Relaxed structures: V2Fe3Pt3

One point defect at a time was put into V2Fe3Pt3: Pt-on-V antisite; V-on-Fe antisite (site 1 of 3); Fe vacancy (site 3 of 3). The perfect cell has 32 atoms. Its lattice was held, and the atoms relaxed.

V2Fe3Pt3 (Pmmm), spin-polarized, relaxed in PBEsol (doubtful):
{"group": "Pmmm", "cell": {"a": 3.709, "b": 3.758, "c": 7.387}, "sites": [["Fe", "1b", 0.5, 0, 0], ["Fe", "1e", 0, 0.5, 0], ["Fe", "1g", 0, 0.5, 0.5], ["Pt", "1d", 0.5, 0, 0.5], ["Pt", "2t", 0.5, 0.5, 0.242], ["V", "2q", 0, 0, 0.23]]}

A neutral Pt-on-V antisite in V2Fe3Pt3 (Pmmm), 32-atom cell, spin-polarized, relaxed in r2SCAN (doubtful):
{"group": "Fmm2", "cell": {"a": 7.636, "b": 15.101, "c": 15.14}, "sites": [["Fe", "8b", 0.25, 0.25, 0.0008], ["Fe", "8b", 0.25, 0.25, 0.2495], ["Fe", "8c", 0, 0.1249, 0.5008], ["Fe", "8c", 0, 0.1262, 0.999], ["Fe", "8d", 0.2426, 0, 0.4995], ["Fe", "8d", 0.2481, 0, 0.7495], ["Pt", "4a", 0, 0, 0.8822], ["Pt", "8c", 0, 0.1239, 0.2491], ["Pt", "8c", 0, 0.1279, 0.749], ["Pt", "16e", 0.2467, 0.1272, 0.3788], ["Pt", "16e", 0.2492, 0.1246, 0.1211], ["V", "4a", 0, 0, 0.121], ["V", "4a", 0, 0, 0.3782], ["V", "4a", 0, 0, 0.6225], ["V", "8c", 0, 0.2484, 0.3787], ["V", "8c", 0, 0.2494, 0.6223]]}

A neutral Pt-on-V antisite in V2Fe3Pt3 (Pmmm), 32-atom cell, spin-polarized, relaxed in PBEsol (doubtful):
{"group": "Fmm2", "cell": {"a": 7.516, "b": 14.836, "c": 14.775}, "sites": [["Fe", "8b", 0.25, 0.25, 0.0012], ["Fe", "8b", 0.25, 0.25, 0.2491], ["Fe", "8c", 0, 0.125, 0.5009], ["Fe", "8c", 0, 0.1281, 0], ["Fe", "8d", 0.2397, 0, 0.5002], ["Fe", "8d", 0.2497, 0, 0.7492], ["Pt", "4a", 0, 0, 0.8835], ["Pt", "8c", 0, 0.1239, 0.2493], ["Pt", "8c", 0, 0.1288, 0.7488], ["Pt", "16e", 0.2468, 0.1278, 0.3792], ["Pt", "16e", 0.2489, 0.1246, 0.1208], ["V", "4a", 0, 0, 0.1169], ["V", "4a", 0, 0, 0.384], ["V", "4a", 0, 0, 0.6162], ["V", "8c", 0, 0.2475, 0.3841], ["V", "8c", 0, 0.2488, 0.6169]]}

A neutral V-on-Fe antisite (site 1 of 3) in V2Fe3Pt3 (Pmmm), 32-atom cell, spin-polarized, relaxed in r2SCAN (doubtful):
{"group": "Fmmm", "cell": {"a": 7.636, "b": 15.101, "c": 15.14}, "sites": [["Fe", "4a", 0, 0, 0], ["Fe", "8h", 0, 0.2498, 0.5], ["Fe", "16k", 0.25, 0.1244, 0.25], ["Fe", "16o", 0.2414, 0.1278, 0], ["Pt", "8c", 0, 0.25, 0.25], ["Pt", "8i", 0, 0, 0.2512], ["Pt", "16j", 0.25, 0.25, 0.1223], ["Pt", "16n", 0.2492, 0, 0.1214], ["V", "4b", 0, 0, 0.5], ["V", "16m", 0, 0.1248, 0.1221], ["V", "16m", 0, 0.1261, 0.3806]]}

A neutral V-on-Fe antisite (site 1 of 3) in V2Fe3Pt3 (Pmmm), 32-atom cell, spin-polarized, relaxed in PBEsol (doubtful):
{"group": "Fmmm", "cell": {"a": 7.516, "b": 14.775, "c": 14.836}, "sites": [["Fe", "4b", 0, 0, 0.5], ["Fe", "8i", 0, 0, 0.2499], ["Fe", "16j", 0.25, 0.25, 0.1247], ["Fe", "16n", 0.2465, 0, 0.3729], ["Pt", "8c", 0, 0.25, 0.25], ["Pt", "8h", 0, 0.2492, 0], ["Pt", "16k", 0.25, 0.1213, 0.25], ["Pt", "16o", 0.2497, 0.1215, 0.5], ["V", "4a", 0, 0, 0], ["V", "16m", 0, 0.1149, 0.3751], ["V", "16m", 0, 0.1165, 0.1267]]}

A neutral Fe vacancy (site 3 of 3) in V2Fe3Pt3 (Pmmm), 32-atom cell, spin-polarized, relaxed in r2SCAN (doubtful):
{"group": "Fmmm", "cell": {"a": 7.636, "b": 15.101, "c": 15.14}, "sites": [["Fe", "4a", 0, 0, 0], ["Fe", "8c", 0, 0.25, 0.25], ["Fe", "8h", 0, 0.2495, 0], ["Fe", "8i", 0, 0, 0.2499], ["Fe", "16k", 0.25, 0.1219, 0.25], ["Pt", "16m", 0, 0.1237, 0.1293], ["Pt", "16m", 0, 0.1254, 0.3718], ["Pt", "16o", 0.2493, 0.1271, 0.5], ["V", "16j", 0.25, 0.25, 0.1308], ["V", "16n", 0.2431, 0, 0.3767]]}

A neutral Fe vacancy (site 3 of 3) in V2Fe3Pt3 (Pmmm), 32-atom cell, spin-polarized, relaxed in PBEsol (doubtful):
{"group": "Fmmm", "cell": {"a": 7.516, "b": 14.775, "c": 14.836}, "sites": [["Fe", "4a", 0, 0, 0], ["Fe", "8c", 0, 0.25, 0.25], ["Fe", "8h", 0, 0.2499, 0.5], ["Fe", "8i", 0, 0, 0.2498], ["Fe", "16j", 0.25, 0.25, 0.1245], ["Pt", "16m", 0, 0.1289, 0.3749], ["Pt", "16m", 0, 0.1294, 0.1245], ["Pt", "16n", 0.249, 0, 0.3759], ["V", "16k", 0.25, 0.1342, 0.25], ["V", "16o", 0.2478, 0.1346, 0.5]]}
